Relaxed structures: CaSnO3

The crystal structure of CaSnO3 was changed from Pm-3m to Amm2, R3m or P4mm. The composition was held, and the atoms and the lattice relaxed within each structure's symmetry.

CaSnO3 (Amm2), unstable to distortion according to a learned potential, relaxed in LDA (ABINIT):
{"group": "Amm2", "cell": {"a": 3.98, "b": 5.618, "c": 5.776}, "sites": [["Ca", "2a", 0, 0, 0.0705], ["O", "2a", 0, 0, 0.4695], ["O", "4e", 0.5, 0.2276, 0.2196], ["Sn", "2b", 0.5, 0, 0.5008]]}

CaSnO3 (R3m), unstable to distortion according to a learned potential, relaxed in LDA (ABINIT):
{"group": "R3m", "cell": {"a": 5.621, "c": 7.067}, "sites": [["Ca", "3a", 0, 0, 0.0519], ["O", "9b", 0.0173, 0.5086, 0.9739], ["Sn", "3a", 0, 0, 0.4974]]}

CaSnO3 (P4mm), unstable to distortion according to a learned potential, relaxed in LDA (ABINIT):
{"group": "P4mm", "cell": {"a": 3.969, "c": 4.098}, "sites": [["Ca", "1b", 0.5, 0.5, 0.6792], ["O", "1a", 0, 0, 0.5668], ["O", "2c", 0, 0.5, 0.0147], ["Sn", "1a", 0, 0, 0.0845]]}
